Relaxed structures: Al2SbBi

The outermost plane of Bi on both faces of a (110) film of Al2SbBi was replaced by P or As. The film has 16 atoms in its cell. They relaxed, at the in-plane lattice that an earlier step gave it.

A (110) film of Al2SbBi, about 9 Å thick, relaxed in PBEsol (our DFT code):
16
Lattice="7.6533 0 0 -2.546 7.2174 0 0 0 19.7146" pbc="T T F"
Sb 0.006 0.002 6.247
Bi 2.603 3.562 6.22
Al 0.273 2.479 7.185
Al 2.865 6.126 7.152
Al -1.456 6.395 8.544
Al 3.677 2.872 8.663
Sb 6.235 3.716 8.816
Bi 3.673 0.108 8.865
Bi 7.5 0.108 10.85
Sb 2.408 3.716 10.899
Al -0.15 2.872 11.051
Al 2.37 6.395 11.171
Al 4.099 2.479 12.529
Al -0.961 6.126 12.563
Sb 3.832 0.002 13.467
Bi -1.224 3.562 13.495

A (110) film of Al2SbBi, about 9 Å thick, relaxed in r2SCAN (VASP):
16
Lattice="7.6533 0 0 -2.546 7.2174 0 0 0 19.7146" pbc="T T F"
Bi 2.605 3.563 6.198
Sb -2.534 7.216 6.244
Al 0.255 2.5 7.121
Al 2.841 6.138 7.086
Al -1.446 6.393 8.556
Al 3.679 2.861 8.651
Bi 3.685 0.1 8.84
Sb 6.243 3.707 8.806
Bi 7.512 0.1 10.874
Sb 2.416 3.707 10.908
Al -0.147 2.861 11.064
Al 2.381 6.393 11.159
Al 4.082 2.5 12.593
Al -0.986 6.138 12.628
Bi -1.222 3.563 13.516
Sb 1.293 7.216 13.47

A (110) film of Al2SbBi, about 9 Å thick, with P for the outermost Bi, relaxed in PBEsol (our DFT code):
16
Lattice="7.6533 0 0 -2.546 7.2174 0 0 0 20.2776" pbc="T T F"
Sb -2.521 7.206 6.624
P 2.492 3.649 7.001
Al 0.425 2.552 7.53
Al 2.853 5.961 7.489
Al 3.639 2.89 8.916
Al -1.458 6.393 8.921
Bi 3.664 0.118 9.057
Sb 6.234 3.708 9.062
Bi 7.491 0.118 11.221
Sb 2.407 3.708 11.215
Al -0.188 2.89 11.361
Al 2.369 6.393 11.357
Al 4.252 2.552 12.747
Al -0.973 5.961 12.788
P 6.319 3.649 13.276
Sb 1.306 7.206 13.654

A (110) film of Al2SbBi, about 9 Å thick, with P for the outermost Bi, relaxed in r2SCAN (VASP):
16
Lattice="7.6533 0 0 -2.546 7.2174 0 0 0 20.2776" pbc="T T F"
Sb -2.519 7.205 6.602
P 2.483 3.654 7.004
Al 2.832 5.969 7.433
Al 0.41 2.568 7.471
Al 3.643 2.88 8.903
Al -1.443 6.391 8.907
Bi 3.68 0.109 9.051
Sb 6.243 3.701 9.052
Bi 7.507 0.109 11.227
Sb 2.416 3.701 11.226
Al -0.184 2.88 11.375
Al 2.384 6.391 11.37
Al 4.236 2.568 12.807
Al -0.994 5.969 12.844
P 6.31 3.654 13.273
Sb 1.308 7.205 13.675

A (110) film of Al2SbBi, about 9 Å thick, with As for the outermost Bi, relaxed in PBEsol (our DFT code):
16
Lattice="7.6533 0 0 -2.546 7.2174 0 0 0 20.2776" pbc="T T F"
Sb -2.529 7.213 6.592
As 2.53 3.619 6.861
Al 0.383 2.53 7.512
Al 2.858 6.007 7.474
Al 3.647 2.886 8.928
Al -1.458 6.395 8.889
Bi 3.667 0.116 9.085
Sb 6.231 3.712 9.069
Bi 7.494 0.116 11.192
Sb 2.405 3.712 11.208
Al -0.18 2.886 11.35
Al 2.369 6.395 11.389
Al 4.209 2.53 12.766
Al -0.968 6.007 12.803
As 6.357 3.619 13.416
Sb 1.297 7.213 13.685

A (110) film of Al2SbBi, about 9 Å thick, with As for the outermost Bi, relaxed in r2SCAN (VASP):
16
Lattice="7.6533 0 0 -2.546 7.2174 0 0 0 20.2776" pbc="T T F"
Sb -2.525 7.21 6.577
As 2.525 3.623 6.858
Al 2.837 6.017 7.415
Al 0.366 2.547 7.451
Al 3.651 2.876 8.915
Al -1.446 6.394 8.885
Bi 3.681 0.107 9.071
Sb 6.241 3.704 9.06
Bi 7.508 0.107 11.206
Sb 2.414 3.704 11.218
Al -0.176 2.876 11.363
Al 2.381 6.394 11.393
Al 4.193 2.547 12.827
Al -0.99 6.017 12.863
As 6.351 3.623 13.419
Sb 1.301 7.21 13.701
